Relaxed structures: MgPt5Ga

In MgPt5Ga, one Ga atom in 4 was replaced by Al, As or In. All runs used one cell of 28 atoms, in which the atoms and the lattice relaxed.

MgPt5Ga (P4/mmm), relaxed in r2SCAN:
{"group": "P4/mmm", "cell": {"a": 3.917, "c": 7.257}, "sites": [["Ga", "1d", 0.5, 0.5, 0.5], ["Mg", "1a", 0, 0, 0], ["Pt", "1c", 0.5, 0.5, 0], ["Pt", "4i", 0, 0.5, 0.2756]]}

MgPt5Ga (P4/mmm), relaxed in PBEsol:
{"group": "P4/mmm", "cell": {"a": 3.904, "c": 7.2}, "sites": [["Ga", "1d", 0.5, 0.5, 0.5], ["Mg", "1a", 0, 0, 0], ["Pt", "1c", 0.5, 0.5, 0], ["Pt", "4i", 0, 0.5, 0.2755]]}

MgPt5Ga (P4/mmm), relaxed in r2SCAN+SOC:
{"group": "P4/mmm", "cell": {"a": 3.913, "c": 7.256}, "sites": [["Ga", "1d", 0.5, 0.5, 0.5], ["Mg", "1a", 0, 0, 0], ["Pt", "1c", 0.5, 0.5, 0], ["Pt", "4i", 0, 0.5, 0.275]]}

MgPt5Ga (P4/mmm), relaxed in HSE06:
{"group": "P4/mmm", "cell": {"a": 3.909, "c": 7.271}, "sites": [["Ga", "1d", 0.5, 0.5, 0.5], ["Mg", "1a", 0, 0, 0], ["Pt", "1c", 0.5, 0.5, 0], ["Pt", "4i", 0, 0.5, 0.2757]]}

MgPt5Ga (P4/mmm), relaxed in HISS:
{"group": "P4/mmm", "cell": {"a": 3.9, "c": 7.233}, "sites": [["Ga", "1d", 0.5, 0.5, 0.5], ["Mg", "1a", 0, 0, 0], ["Pt", "1c", 0.5, 0.5, 0], ["Pt", "4i", 0, 0.5, 0.2765]]}

Al substituting for Ga in MgPt5Ga (P4/mmm), 1 in 4, relaxed in r2SCAN:
{"group": "I4/mmm", "cell": {"a": 7.838, "c": 14.467}, "sites": [["Al", "2b", 0, 0, 0.5], ["Ga", "2a", 0, 0, 0], ["Ga", "4c", 0, 0.5, 0], ["Mg", "8f", 0.25, 0.25, 0.25], ["Pt", "4d", 0, 0.5, 0.25], ["Pt", "4e", 0, 0, 0.2508], ["Pt", "16n", 0, 0.2491, 0.3894], ["Pt", "16n", 0, 0.25, 0.1124]]}

Al substituting for Ga in MgPt5Ga (P4/mmm), 1 in 4, relaxed in PBEsol:
{"group": "I4/mmm", "cell": {"a": 7.812, "c": 14.367}, "sites": [["Al", "2b", 0, 0, 0.5], ["Ga", "2a", 0, 0, 0], ["Ga", "4c", 0, 0.5, 0], ["Mg", "8f", 0.25, 0.25, 0.25], ["Pt", "4d", 0, 0.5, 0.25], ["Pt", "4e", 0, 0, 0.2507], ["Pt", "16n", 0, 0.2492, 0.3891], ["Pt", "16n", 0, 0.25, 0.1124]]}

Al substituting for Ga in MgPt5Ga (P4/mmm), 1 in 4, relaxed in r2SCAN+SOC:
{"group": "I4/mmm", "cell": {"a": 7.829, "c": 14.47}, "sites": [["Al", "2b", 0, 0, 0.5], ["Ga", "2a", 0, 0, 0], ["Ga", "4c", 0, 0.5, 0], ["Mg", "8f", 0.25, 0.25, 0.25], ["Pt", "4d", 0, 0.5, 0.25], ["Pt", "4e", 0, 0, 0.2508], ["Pt", "16n", 0, 0.2492, 0.3891], ["Pt", "16n", 0, 0.25, 0.1127]]}

Al substituting for Ga in MgPt5Ga (P4/mmm), 1 in 4, relaxed in HSE06:
{"group": "I4/mmm", "cell": {"a": 7.826, "c": 14.475}, "sites": [["Al", "2b", 0, 0, 0.5], ["Ga", "2a", 0, 0, 0], ["Ga", "4c", 0, 0.5, 0], ["Mg", "8f", 0.25, 0.25, 0.25], ["Pt", "4d", 0, 0.5, 0.25], ["Pt", "4e", 0, 0, 0.2508], ["Pt", "16n", 0, 0.249, 0.3895], ["Pt", "16n", 0, 0.25, 0.1124]]}

As substituting for Ga in MgPt5Ga (P4/mmm), 1 in 4, relaxed in r2SCAN:
{"group": "I4/mmm", "cell": {"a": 7.846, "c": 14.445}, "sites": [["As", "2b", 0, 0, 0.5], ["Ga", "2a", 0, 0, 0], ["Ga", "4c", 0, 0.5, 0], ["Mg", "8f", 0.25, 0.25, 0.25], ["Pt", "4d", 0, 0.5, 0.25], ["Pt", "4e", 0, 0, 0.2497], ["Pt", "16n", 0, 0.25, 0.1118], ["Pt", "16n", 0, 0.2501, 0.3885]]}

As substituting for Ga in MgPt5Ga (P4/mmm), 1 in 4, relaxed in PBEsol:
{"group": "I4/mmm", "cell": {"a": 7.818, "c": 14.35}, "sites": [["As", "2b", 0, 0, 0.5], ["Ga", "2a", 0, 0, 0], ["Ga", "4c", 0, 0.5, 0], ["Mg", "8f", 0.25, 0.25, 0.25], ["Pt", "4d", 0, 0.5, 0.25], ["Pt", "4e", 0, 0, 0.2498], ["Pt", "16n", 0, 0.2499, 0.3886], ["Pt", "16n", 0, 0.25, 0.1119]]}

As substituting for Ga in MgPt5Ga (P4/mmm), 1 in 4, relaxed in r2SCAN+SOC:
{"group": "I4/mmm", "cell": {"a": 7.837, "c": 14.449}, "sites": [["As", "2b", 0, 0, 0.5], ["Ga", "2a", 0, 0, 0], ["Ga", "4c", 0, 0.5, 0], ["Mg", "8f", 0.25, 0.25, 0.25], ["Pt", "4d", 0, 0.5, 0.25], ["Pt", "4e", 0, 0, 0.2497], ["Pt", "16n", 0, 0.2501, 0.1121], ["Pt", "16n", 0, 0.2501, 0.3883]]}

As substituting for Ga in MgPt5Ga (P4/mmm), 1 in 4, relaxed in HSE06:
{"group": "I4/mmm", "cell": {"a": 7.828, "c": 14.448}, "sites": [["As", "2b", 0, 0, 0.5], ["Ga", "2a", 0, 0, 0], ["Ga", "4c", 0, 0.5, 0], ["Mg", "8f", 0.25, 0.25, 0.25], ["Pt", "4d", 0, 0.5, 0.25], ["Pt", "4e", 0, 0, 0.25], ["Pt", "16n", 0, 0.2496, 0.3894], ["Pt", "16n", 0, 0.25, 0.1118]]}

In substituting for Ga in MgPt5Ga (P4/mmm), 1 in 4, relaxed in r2SCAN:
{"group": "I4/mmm", "cell": {"a": 7.816, "c": 14.902}, "sites": [["Ga", "2a", 0, 0, 0], ["Ga", "4c", 0, 0.5, 0], ["In", "2b", 0, 0, 0.5], ["Mg", "8f", 0.25, 0.25, 0.25], ["Pt", "4d", 0, 0.5, 0.25], ["Pt", "4e", 0, 0, 0.2473], ["Pt", "16n", 0, 0.2499, 0.1116], ["Pt", "16n", 0, 0.2539, 0.38]]}

In substituting for Ga in MgPt5Ga (P4/mmm), 1 in 4, relaxed in PBEsol:
{"group": "I4/mmm", "cell": {"a": 7.785, "c": 14.803}, "sites": [["Ga", "2a", 0, 0, 0], ["Ga", "4c", 0, 0.5, 0], ["In", "2b", 0, 0, 0.5], ["Mg", "8f", 0.25, 0.25, 0.25], ["Pt", "4d", 0, 0.5, 0.25], ["Pt", "4e", 0, 0, 0.2475], ["Pt", "16n", 0, 0.2499, 0.112], ["Pt", "16n", 0, 0.2539, 0.3801]]}

In substituting for Ga in MgPt5Ga (P4/mmm), 1 in 4, relaxed in r2SCAN+SOC:
{"group": "I4/mmm", "cell": {"a": 7.807, "c": 14.9}, "sites": [["Ga", "2a", 0, 0, 0], ["Ga", "4c", 0, 0.5, 0], ["In", "2b", 0, 0, 0.5], ["Mg", "8f", 0.25, 0.25, 0.25], ["Pt", "4d", 0, 0.5, 0.25], ["Pt", "4e", 0, 0, 0.2474], ["Pt", "16n", 0, 0.2499, 0.112], ["Pt", "16n", 0, 0.2539, 0.3798]]}

In substituting for Ga in MgPt5Ga (P4/mmm), 1 in 4, relaxed in HSE06:
{"group": "I4/mmm", "cell": {"a": 7.801, "c": 14.92}, "sites": [["Ga", "2a", 0, 0, 0], ["Ga", "4c", 0, 0.5, 0], ["In", "2b", 0, 0, 0.5], ["Mg", "8f", 0.25, 0.25, 0.25], ["Pt", "4d", 0, 0.5, 0.25], ["Pt", "4e", 0, 0, 0.2476], ["Pt", "16n", 0, 0.2498, 0.1116], ["Pt", "16n", 0, 0.2539, 0.3803]]}

In substituting for Ga in MgPt5Ga (P4/mmm), 1 in 4, relaxed in HISS:
{"group": "I4/mmm", "cell": {"a": 7.785, "c": 14.843}, "sites": [["Ga", "2a", 0, 0, 0], ["Ga", "4c", 0, 0.5, 0], ["In", "2b", 0, 0, 0.5], ["Mg", "8f", 0.25, 0.25, 0.25], ["Pt", "4d", 0, 0.5, 0.25], ["Pt", "4e", 0, 0, 0.2478], ["Pt", "16n", 0, 0.2497, 0.1112], ["Pt", "16n", 0, 0.2541, 0.3808]]}
